MgGaAl (Imma)

This crystal was derived from MgZnAl (Imma) by replacing Zn by Ga.

We optimised the atoms and lattice with plane-wave r2SCAN in our DFT code, keeping the symmetry. For comparison we relaxed it with the hybrid HSE06 (our DFT code).

Computing times, on virtual CPUs of a shared Intel Xeon server
Method | k-points | One run
r2SCAN (our DFT code) | 10×10×10 | 2.2 min on 1 CPU
r2SCAN-L (VASP) | 10×10×10 | not given
r2SCAN+SOC (our DFT code) | 10×10×10 | 1.7 min on 2 CPUs
HISS (our DFT code) | 8×8×8 | 65 s on 6 CPUs
HSE06 (our DFT code) | 8×8×8 | 52 s on 6 CPUs
One run is the wall time to compute the 6-atom cell from scratch, at fixed geometry with those k-points, plus any analysis of its bands, orbitals and charges, which differs between methods.

The plasma energy is the unscreened one, from the bands' slopes on the Fermi surface, which was sampled on a fine grid of its own, and not on the k-mesh. It is not the plasmon's energy, which is shifted by transitions between bands. Among metals that have been measured, Drude fits to optical data mostly come within 10% of such values for simple and noble metals. They are up to about 40% lower for transition metals and their compounds, and lower still for strongly correlated ones. The mean over directions is a root mean square. The product ρλ of resistivity and mean free path follows from the Fermi surface alone, which was sampled on a fine grid of its own, and not on the k-mesh. It assumes one mean free path λ for all electrons, and gives neither ρ nor λ by itself. The smaller it is, the less resistivity a thin film's or wire's surfaces add. As a guide to real films it is rough: among metals that have been measured, fits to resistivity against thickness match it for some, and are larger for most, at times tenfold. The mean over directions is a harmonic one. HSE06 tends to make a metal's bands too wide and its moments too large, so a GGA is often nearer to measurement.

Property | r2SCAN | HSE06
Formation energy (eV/atom) | −0.041 | −0.039
Volume per atom (Å³) | 18.18 | 18.61
Drude plasma energy (mean over directions), in eV | 8.62 | n/a
Resistivity times mean free path, ρλ (mean over directions), in 10⁻¹⁶ Ω m² | 8.51 | n/a

It has no band gap in r2SCAN. It has none in HISS or HSE06 either.

At 0 K, PBEsol in our DFT code finds an imaginary vibration in a supercell of 48 atoms, which may only come from too few k-points, though PBEsol in the program VASP finds no imaginary vibration at the zone centre.

The crystal is orthorhombic (Imma). Its primitive cell in POSCAR format:
MgGaAl
1.0
-2.7012 2.6893 3.7531
2.7012 -2.6893 3.7531
2.7012 2.6893 -3.7531
Mg Al Ga
2 2 2
Direct
0.3789 0.6289 0.75
0.6211 0.3711 0.25
0.5 0 0.5
0 0 0
0 0.5 0
0 0 0.5